Crystal record: Co2Cu2InTl (P-6m2)

Co2Cu2InTl was derived from Ni2Cu2InGa (P-6m2; itself made from Ni2In by substitution) by replacing Ni by Co, then replacing Ga by Tl.

How was it computed?
GPAW relaxed the cell in PBE, with GPAW's PBE PAW data sets, plane waves to 650 eV, Gaussian smearing of 0.1 eV. That geometry also served for AM05 (VASP). A copy was also relaxed with the machine-learned potential PET-OMat-S.

Computing times, on virtual CPUs of a shared server
Method | k-points | One run
PBE (GPAW) | 11×11×8 | 2.6 min on 8 CPUs
AM05 (VASP) | 11×11×8 | not given
PET-OMat-S | n/a | under 1 s on 1 CPU
One run is the wall time to compute the 6-atom cell from scratch, at fixed geometry with those k-points, plus any analysis of its bands, orbitals and charges, which differs between methods.

A machine-learned potential finds that this structure, once disturbed, distorts and gains at least 66 meV per atom. The density of states is a broadened average over interpolated bands, and can be 20% or more from the value at the Fermi level itself. The spins were started parallel, and another order may lie lower.

Where are the atoms?
data_Co2Cu2InTl
_symmetry_space_group_name_H-M 'P-6m2'
_symmetry_Int_Tables_number 187
_cell_length_a 4.426
_cell_length_b 4.426
_cell_length_c 5.338
_cell_angle_alpha 90
_cell_angle_beta 90
_cell_angle_gamma 120
loop_
_atom_site_label
_atom_site_fract_x
_atom_site_fract_y
_atom_site_fract_z
Co1 0 0 0.2374
Cu1 0.6667 0.3333 0.5
Cu2 0.3333 0.6667 0
Tl1 0.3333 0.6667 0.5
In1 0.6667 0.3333 0

What does the calculation predict?
Formation energy (eV/atom): PBE gives 0.328, PET-OMat-S gives 0.339
Spin moment per atom (μB): PBE gives 0.40, AM05 gives 0.40
Volume per atom (Å³): PBE gives 15.09, PET-OMat-S gives 15.07
Density of states at E_F (states/eV per atom): PBE gives 0.62, AM05 gives 0.80

It has no band gap in PBE, and the states at the Fermi level are mainly Co d.

What is known of its stability?
At 0 K, PET-OMat-S finds it unstable against strain. In PBE it is unstable against its elements.